Relaxed structures: HfPdSn

In HfPdSn, every Hf atom was replaced by Ti or Zr. Each began in the structure of HfPdSn, and the atoms and the lattice relaxed within its symmetry.

HfPdSn (F-43m), relaxed in PBEsol (VASP):
{"group": "F-43m", "cell": {"a": 6.276}, "sites": [["Hf", "4a", 0, 0, 0], ["Pd", "4d", 0.25, 0.25, 0.75], ["Sn", "4b", 0, 0, 0.5]]}

TiPdSn (F-43m), relaxed in PBEsol (VASP):
{"group": "F-43m", "cell": {"a": 6.13}, "sites": [["Pd", "4d", 0.25, 0.25, 0.75], ["Sn", "4b", 0, 0, 0.5], ["Ti", "4a", 0, 0, 0]]}

TiPdSn (F-43m), relaxed in LDA (GPAW):
{"group": "F-43m", "cell": {"a": 6.07}, "sites": [["Pd", "4d", 0.25, 0.25, 0.75], ["Sn", "4b", 0, 0, 0.5], ["Ti", "4a", 0, 0, 0]]}

ZrPdSn (F-43m), relaxed in PBEsol (VASP):
{"group": "F-43m", "cell": {"a": 6.31}, "sites": [["Pd", "4d", 0.25, 0.25, 0.75], ["Sn", "4b", 0, 0, 0.5], ["Zr", "4a", 0, 0, 0]]}

ZrPdSn (F-43m), relaxed in LDA (GPAW):
{"group": "F-43m", "cell": {"a": 6.251}, "sites": [["Pd", "4d", 0.25, 0.25, 0.75], ["Sn", "4b", 0, 0, 0.5], ["Zr", "4a", 0, 0, 0]]}

TiPdSn (F-43m), held on the lattice of HfPdSn, relaxed in PBEsol (VASP):
{"group": "F-43m", "cell": {"a": 6.276}, "sites": [["Pd", "4d", 0.25, 0.25, 0.75], ["Sn", "4b", 0, 0, 0.5], ["Ti", "4a", 0, 0, 0]]}

TiPdSn (F-43m), held on the lattice of HfPdSn, relaxed in LDA (GPAW):
{"group": "F-43m", "cell": {"a": 6.224}, "sites": [["Pd", "4d", 0.25, 0.25, 0.75], ["Sn", "4b", 0, 0, 0.5], ["Ti", "4a", 0, 0, 0]]}
